Cubic PbCaFeBiO6 from first principles

This crystal was modelled from BaCaFeBiO6 (F-43m) by replacing Ba by Pb.

How was it computed?
The geometry is from PBEsol (GPAW, 800 eV cutoff) under symmetry constraints. Values from the machine-learned potential MACE-MPA-0 follow a separate relaxation.

Computing times, on virtual CPUs of a shared server
Method | k-points | One run
PBEsol (GPAW) | 6×6×6 | 1.9 min on 4 CPUs
revTPSS (VASP) | 6×6×6 | not given
MACE-MPA-0 | n/a | under 1 s on 1 CPU
One run is the wall time to compute the 10-atom cell from scratch, at fixed geometry with those k-points, plus any analysis of its bands, orbitals and charges, which differs between methods.

A machine-learned potential finds that this structure, once disturbed, distorts and gains at least 113 meV per atom. The density of states is a broadened average over interpolated bands, and can be 20% or more from the value at the Fermi level itself. The orbitals' densities at the program's own Fermi level add up to more than the PBEsol density of states. Two such values in three are over 10% too low, and some by half. PBEsol often misses the gap of magnetic compounds like this one. The spins were started parallel, and another order may lie lower.

Where are the atoms?
The crystal is cubic (F-43m). Its primitive cell in fractional coordinates:
a, b, c = 5.716, 5.716, 5.716 Å; α, β, γ = 60°, 60°, 60°
O 0.7308 0.2692 0.2692
O 0.2692 0.7308 0.7308
O 0.2692 0.7308 0.2692
O 0.7308 0.2692 0.7308
O 0.2692 0.2692 0.7308
O 0.7308 0.7308 0.2692
Ca 0.25 0.25 0.25
Fe 0.5 0.5 0.5
Pb 0.75 0.75 0.75
Bi 0 0 0

What does the calculation predict?
Property | Method and value
Formation energy (eV/atom) | PBEsol gives −1.406
Spin moment per atom (μB) | PBEsol gives 0.29
Volume per atom (Å³) | PBEsol gives 13.20, MACE-MPA-0 gives 13.77
Density of states at E_F (states/eV per atom) | PBEsol gives 0.28

It has no band gap in PBEsol, and the states at the Fermi level are mainly Fe d.

What is known of its stability?
At 0 K, MACE-MPA-0 finds it unstable, with imaginary vibration at the zone centre (down to 213i cm⁻¹).